Relaxed structures: Zn6SSe2Te3

The amount of As in Zn6SSe2Te3 was varied, by putting it in place of one Se atom (site 2 of 2) in cells of 36 and 24 atoms. In each cell the atoms and the lattice relaxed.

As substituting for Se (site 2 of 2) in Zn6SSe2Te3 (P3m1), 16.7% As, relaxed in r2SCAN (VASP):
{"group": "P31m", "cell": {"a": 7.137, "c": 20.349}, "sites": [["As", "1a", 0, 0, 0.8676], ["S", "3c", 0, 0.6643, 0.7142], ["Se", "2b", "1/3", "2/3", 0.866], ["Se", "3c", 0, 0.6673, 0.2052], ["Te", "1a", 0, 0, 0.3749], ["Te", "2b", "1/3", "2/3", 0.3753], ["Te", "3c", 0, 0.3326, 0.5538], ["Te", "3c", 0, 0.3333, 0.0377], ["Zn", "1a", 0, 0, 0.5037], ["Zn", "1a", 0, 0, 0.9831], ["Zn", "2b", "1/3", "2/3", 0.5047], ["Zn", "2b", "1/3", "2/3", 0.9843], ["Zn", "3c", 0, 0.3309, 0.6859], ["Zn", "3c", 0, 0.3342, 0.1671], ["Zn", "3c", 0, 0.6666, 0.3249], ["Zn", "3c", 0, 0.6784, 0.8312]]}

As substituting for Se (site 2 of 2) in Zn6SSe2Te3 (P3m1), 16.7% As, relaxed in PBEsol (GPAW):
{"group": "P31m", "cell": {"a": 7.078, "c": 20.198}, "sites": [["As", "1a", 0, 0, 0.867], ["S", "3c", 0, 0.6645, 0.714], ["Se", "2b", "1/3", "2/3", 0.8662], ["Se", "3c", 0, 0.6675, 0.2052], ["Te", "1a", 0, 0, 0.3754], ["Te", "2b", "1/3", "2/3", 0.3755], ["Te", "3c", 0, 0.3326, 0.0378], ["Te", "3c", 0, 0.3329, 0.5538], ["Zn", "1a", 0, 0, 0.5039], ["Zn", "1a", 0, 0, 0.9831], ["Zn", "2b", "1/3", "2/3", 0.5043], ["Zn", "2b", "1/3", "2/3", 0.9851], ["Zn", "3c", 0, 0.3322, 0.6855], ["Zn", "3c", 0, 0.3345, 0.1669], ["Zn", "3c", 0, 0.6666, 0.325], ["Zn", "3c", 0, 0.6763, 0.8313]]}

As substituting for Se (site 2 of 2) in Zn6SSe2Te3 (P3m1), 25% As, relaxed in r2SCAN (VASP):
24
Lattice="4.1173 0 0 -2.0586 3.5657 0 0 0 40.789" pbc="T T T"
Te 0 2.377 0.755
Zn 0 2.377 3.396
Se 2.059 1.189 4.16
Zn 2.059 1.189 6.605
Te 0 0 7.617
Zn 0 0 10.246
Te 0 2.377 11.252
Zn 0 2.377 13.946
S 2.059 1.189 14.522
Zn 2.059 1.189 16.91
As 0 0 17.704
Zn 0 0 20.082
Te 0 2.377 21.209
Zn 0 2.377 23.83
Se 2.059 1.189 24.62
Zn 2.059 1.189 27.048
Te 0 0 28.076
Zn 0 0 30.691
Te 0 2.377 31.704
Zn 0 2.377 34.348
S 2.059 1.189 34.988
Zn 2.059 1.189 37.325
Se 0 0 38.093
Zn 0 0 40.538

As substituting for Se (site 2 of 2) in Zn6SSe2Te3 (P3m1), 25% As, relaxed in PBEsol (GPAW):
24
Lattice="4.0835 0 0 -2.0417 3.5364 0 0 0 40.5022" pbc="T T T"
Te 0 2.358 0.748
Zn 0 2.358 3.365
Se 2.042 1.179 4.126
Zn 2.042 1.179 6.557
Te 0 0 7.567
Zn 0 0 10.173
Te 0 2.358 11.174
Zn 0 2.358 13.841
S 2.042 1.179 14.413
Zn 2.042 1.179 16.786
As 0 0 17.579
Zn 0 0 19.951
Te 0 2.358 21.068
Zn 0 2.358 23.668
Se 2.042 1.179 24.453
Zn 2.042 1.179 26.865
Te 0 0 27.888
Zn 0 0 30.476
Te 0 2.358 31.484
Zn 0 2.358 34.104
S 2.042 1.179 34.733
Zn 2.042 1.179 37.06
Se 0 0 37.822
Zn 0 0 40.25
